Relaxed structures: MgP2SnS6

In a sheet of MgP2SnS6, one P atom in 6 was replaced by Si or Hg. All runs used one cell of 30 atoms, in which the atoms and the in-plane lattice relaxed.

A sheet of MgP2SnS6, relaxed in r2SCAN (VASP):
30
Lattice="0 11.0158 0 -9.54 -5.5079 0 0 0 16.4206" pbc="T T F"
S -8.763 -3.72 6.534
S -5.2 -1.566 6.534
S -8.296 -0.221 6.534
S -1.936 -0.221 6.534
S -5.583 1.787 6.534
S -8.38 3.941 6.534
S -2.02 3.941 6.534
S -5.116 5.287 6.534
S -2.403 7.295 6.534
P -6.36 0 7.101
P 0 0 7.101
P -3.18 5.508 7.101
Sn -6.36 -3.672 8.21
Mg -3.18 -1.836 8.21
Sn -3.18 1.836 8.21
Mg -6.36 3.672 8.21
Mg 0 3.672 8.21
Sn 0 7.344 8.21
P -6.36 0 9.32
P 0 0 9.32
P -3.18 5.508 9.32
S -7.52 -1.566 9.887
S -4.424 -0.221 9.887
S -7.137 1.787 9.887
S -0.777 1.787 9.887
S -4.34 3.941 9.887
S -7.604 5.287 9.887
S -1.244 5.287 9.887
S -3.957 7.295 9.887
S -1.16 9.449 9.887

A sheet of MgP2SnS6, relaxed in PBEsol (VASP):
30
Lattice="0 10.9175 0 -9.4549 -5.4588 0 0 0 16.4206" pbc="T T F"
S -8.675 -3.665 6.528
S -5.14 -1.572 6.528
S -8.246 -0.221 6.528
S -1.943 -0.221 6.528
S -5.524 1.793 6.528
S -8.292 3.887 6.528
S -1.988 3.887 6.528
S -5.095 5.237 6.528
S -2.372 7.252 6.528
P -6.303 0 7.099
P 0 0 7.099
P -3.152 5.459 7.099
Sn -6.303 -3.639 8.21
Mg -3.152 -1.82 8.21
Sn -3.152 1.82 8.21
Mg -6.303 3.639 8.21
Mg 0 3.639 8.21
Sn 0 7.278 8.21
P -6.303 0 9.321
P 0 0 9.321
P -3.152 5.459 9.321
S -7.466 -1.572 9.893
S -4.36 -0.221 9.893
S -7.083 1.793 9.893
S -0.78 1.793 9.893
S -4.315 3.887 9.893
S -7.512 5.237 9.893
S -1.209 5.237 9.893
S -3.931 7.252 9.893
S -1.163 9.346 9.893

Si substituting for P in a sheet of MgP2SnS6, 1 in 6, spin-polarized, relaxed in r2SCAN (VASP):
30
Lattice="0 10.9532 0 -9.4857 -5.4766 0 0 0 16.4206" pbc="T T F"
S -8.691 -3.688 6.49
S -5.159 -1.56 6.542
S -8.257 -0.229 6.542
S -1.947 -0.206 6.49
S -5.555 1.789 6.542
S -8.334 3.894 6.49
S -2.015 3.898 6.553
S -5.102 5.273 6.553
S -2.369 7.259 6.553
P -6.324 0 7.096
P 0 0 7.098
P -3.162 5.477 7.123
Mg -9.482 -1.828 8.238
Mg -3.162 -1.821 8.238
Sn -3.09 1.794 8.211
Mg -6.327 3.649 8.238
Sn -6.387 7.256 8.211
Sn -0.008 7.38 8.211
P -6.324 0 9.316
Si 0 0 9.339
P -3.162 5.477 9.331
S -7.459 -1.581 9.9
S -4.387 -0.193 9.9
S -7.125 1.774 9.9
S -0.888 1.841 9.857
S -4.224 3.839 9.877
S -7.447 5.326 9.857
S -1.212 5.376 9.877
S -4.05 7.215 9.877
S -1.15 9.263 9.857

Si substituting for P in a sheet of MgP2SnS6, 1 in 6, spin-polarized, relaxed in PBEsol (VASP):
30
Lattice="0 10.858 0 -9.4033 -5.429 0 0 0 16.4206" pbc="T T F"
S -8.633 -3.625 6.49
S -5.094 -1.563 6.543
S -8.21 -0.236 6.543
S -1.948 -0.235 6.49
S -5.503 1.799 6.543
S -8.226 3.86 6.49
S -1.974 3.852 6.54
S -5.081 5.213 6.54
S -2.349 7.223 6.54
P -6.269 0 7.097
P 0 0 7.11
P -3.134 5.429 7.11
Sn -6.334 -3.657 8.186
Sn -3.07 1.772 8.186
Sn 0 7.314 8.186
Mg -6.273 3.627 8.255
Mg -0.005 3.612 8.255
Mg -3.125 9.048 8.255
P -6.269 0 9.318
P -3.134 5.429 9.322
Si 0 0 9.356
S -7.394 -1.596 9.904
S -4.324 -0.177 9.904
S -7.089 1.773 9.904
S -0.903 1.838 9.877
S -4.19 3.779 9.872
S -7.36 5.292 9.877
S -1.178 5.34 9.872
S -4.036 7.168 9.872
S -1.14 9.157 9.877

Hg substituting for P in a sheet of MgP2SnS6, 1 in 6, relaxed in r2SCAN (VASP):
30
Lattice="0 11.0014 0 -9.5275 -5.5007 0 0 0 16.4206" pbc="T T F"
S -8.619 -3.766 6.502
S -1.956 -0.081 6.502
S -8.48 3.847 6.502
S -2.092 3.866 6.499
S -5.134 5.379 6.499
S -2.302 7.257 6.499
S -5.248 -1.612 6.572
S -8.3 -0.15 6.572
S -5.507 1.762 6.572
P -3.176 5.501 7.041
P -6.352 0 7.114
P 0 0 7.143
Mg -9.5 -1.827 8.165
Mg -3.195 -1.813 8.165
Mg -6.36 3.64 8.165
Sn -3.005 1.845 8.302
Sn -6.427 7.181 8.302
Sn -0.095 7.476 8.302
P -3.176 5.501 9.237
P -6.352 0 9.329
Hg 0 0 9.789
S -4.189 3.822 9.775
S -1.216 5.462 9.775
S -4.123 7.218 9.775
S -7.467 -1.605 9.882
S -4.404 -0.163 9.882
S -7.184 1.769 9.882
S -1.062 2.212 9.854
S -7.081 5.315 9.854
S -1.384 8.976 9.854

Hg substituting for P in a sheet of MgP2SnS6, 1 in 6, relaxed in PBEsol (VASP):
30
Lattice="0 10.8972 0 -9.4373 -5.4486 0 0 0 16.4206" pbc="T T F"
S -8.534 -3.715 6.506
S -1.953 -0.084 6.506
S -8.387 3.799 6.506
S -2.067 3.802 6.485
S -5.111 5.337 6.485
S -2.26 7.206 6.485
S -5.207 -1.636 6.573
S -8.25 -0.121 6.573
S -5.417 1.757 6.573
P -3.146 5.449 7.031
P -6.292 0 7.112
P 0 0 7.202
Mg -9.423 -1.822 8.153
Mg -3.148 -1.801 8.153
Mg -6.304 3.623 8.153
Sn -2.989 1.81 8.293
Sn -6.375 7.132 8.293
Sn -0.073 7.404 8.293
P -3.146 5.449 9.229
P -6.292 0 9.327
Hg 0 0 9.823
S -4.178 3.773 9.768
S -1.178 5.393 9.768
S -4.081 7.18 9.768
S -7.415 -1.61 9.877
S -4.335 -0.168 9.877
S -7.124 1.778 9.877
S -1.061 2.198 9.873
S -7.003 5.269 9.873
S -1.373 8.879 9.873
